Crystal record: Sc4BiS3 (I4/mmm)

Sc4BiS3 was modelled from Sc4AsS3 (I4/mmm) by replacing As by Bi.

VASP relaxed the cell in r2SCAN, with PBE PAW potentials (S, Sc_sv, Bi_d), a 450 eV cutoff, Gaussian smearing of 0.1 eV. A copy was also relaxed with PBEsol (VASP) and the machine-learned potential MACE-MPA-0.

Computing times, on virtual CPUs of a shared AMD EPYC server
Method | k-points | One run
r2SCAN (VASP) | 10×10×10 | not given
r2SCAN (GPAW) | 10×10×10 | 18 min on 8 CPUs
PBEsol (VASP) | 10×10×10 | not given
MACE-MPA-0 | n/a | under 1 s on 1 CPU
One run is the wall time to compute the 8-atom cell from scratch, at fixed geometry with those k-points, plus any analysis of its bands, orbitals and charges, which differs between methods.

The formation energy's elemental references include the S8 molecule. The density of states is a broadened average over interpolated bands, and can be 20% or more from the value at the Fermi level itself.

{"space_group": "I4/mmm (No. 139)", "abc_angstrom": [5.483, 5.483, 10.839], "angles": [90, 90, 90], "sites": [["S", "2b", 0, 0, 0.5], ["S", "4d", 0, 0.5, 0.25], ["Sc", "4c", 0, 0.5, 0], ["Sc", "4e", 0, 0, 0.2684], ["Bi", "2a", 0, 0, 0]]}

Method | Formation energy (eV/atom) | Volume per atom (Å³) | Bulk modulus (GPa) | Density of states at E_F (states/eV per atom)
r2SCAN | −1.650 | 20.37 | n/a | 0.47
PBEsol | −1.526 | 19.61 | n/a | 0.47
MACE-MPA-0 | −1.425 | 20.33 | 78 | n/a

It has no band gap in r2SCAN, and the states at the Fermi level are mainly Sc d.

At 0 K, MACE-MPA-0 finds no imaginary vibration in a supercell of 64 atoms.